Crystal record: TiTaSnSe6 (P3m1)

TiTaSnSe6 was derived from HfTaSnSe6 (P3m1; itself made from SnSe2 by substitution) by replacing Hf by Ti.

How was it computed?
We optimised the atoms and lattice with plane-wave r2SCAN+D3(BJ) in our DFT code, keeping the symmetry. For comparison we relaxed it with the hybrid HSE06+D3(BJ) (our DFT code), rVV10 (our DFT code) and vdW-DF-cx (VASP).

Computing times, on virtual CPUs of a shared AMD EPYC server
Method | k-points | One run
r2SCAN+D3(BJ) (our DFT code) | 10×10×2 | 72 s on 1 CPU
rVV10 (our DFT code) | 10×10×2 | 49 s on 1 CPU
vdW-DF-cx (VASP) | 10×10×2 | not given
r2SCAN (VASP) | 10×10×2 | not given
HSE03 (our DFT code) | 10×10×2 | 50 s on 8 CPUs
HSE06+D3(BJ) (our DFT code) | 10×10×2 | 48 s on 8 CPUs
One run is the wall time to compute the 9-atom cell from scratch, at fixed geometry with those k-points, plus any analysis of its bands, orbitals and charges, which differs between methods.

HSE06+D3(BJ) (our DFT code): In tests on layered crystals, this functional made a layer's own lattice about 1% too small, and put the layers about 3% too close. HSE06+D3(BJ) tends to make a metal's bands too wide and its moments too large, so a GGA is often nearer to measurement. The density of states is a broadened average over interpolated bands, and can be 20% or more from the value at the Fermi level itself.

What does the calculation predict?
Property | r2SCAN+D3(BJ) | HSE06+D3(BJ) | rVV10 | vdW-DF-cx
Formation energy (eV/atom) | −0.849 | −0.833 | −0.660 | −0.730
Volume per atom (Å³) | 23.40 | 21.74 | 24.20 | 22.71
Bulk modulus (GPa) | n/a | n/a | 38 | n/a
Density of states at E_F (states/eV per atom) | 0.33 | 0.25 | 0.38 | 0.35
Shear modulus (GPa) | n/a | n/a | 21 | n/a
Highest phonon at Γ (cm⁻¹) | 301 | n/a | 268 | n/a

It has no band gap in r2SCAN+D3(BJ), and the states at the Fermi level are mainly Ta d and Ti d. It has none in HSE03 or HSE06+D3(BJ) either. VdW-DF2 in the program VASP disagrees on the volume per atom, giving 26.71 Å³.

What is known of its stability?
At 0 K, r2SCAN+D3(BJ) finds no imaginary vibration at the zone centre.

Where are the atoms?
Trigonal, P3m1 (No. 156), with a = 3.625 Å, c = 18.502 Å
Se 1c (2/3, 1/3, 0.2558), 1b (1/3, 2/3, 0.0896), 1c (2/3, 1/3, 0.5779), 1b (1/3, 2/3, 0.4164), 1c (2/3, 1/3, 0.9125), 1b (1/3, 2/3, 0.7478)
Sn 1a (0, 0, 0.0013)
Ti 1a (0, 0, 0.3359)
Ta 1a (0, 0, 0.6628)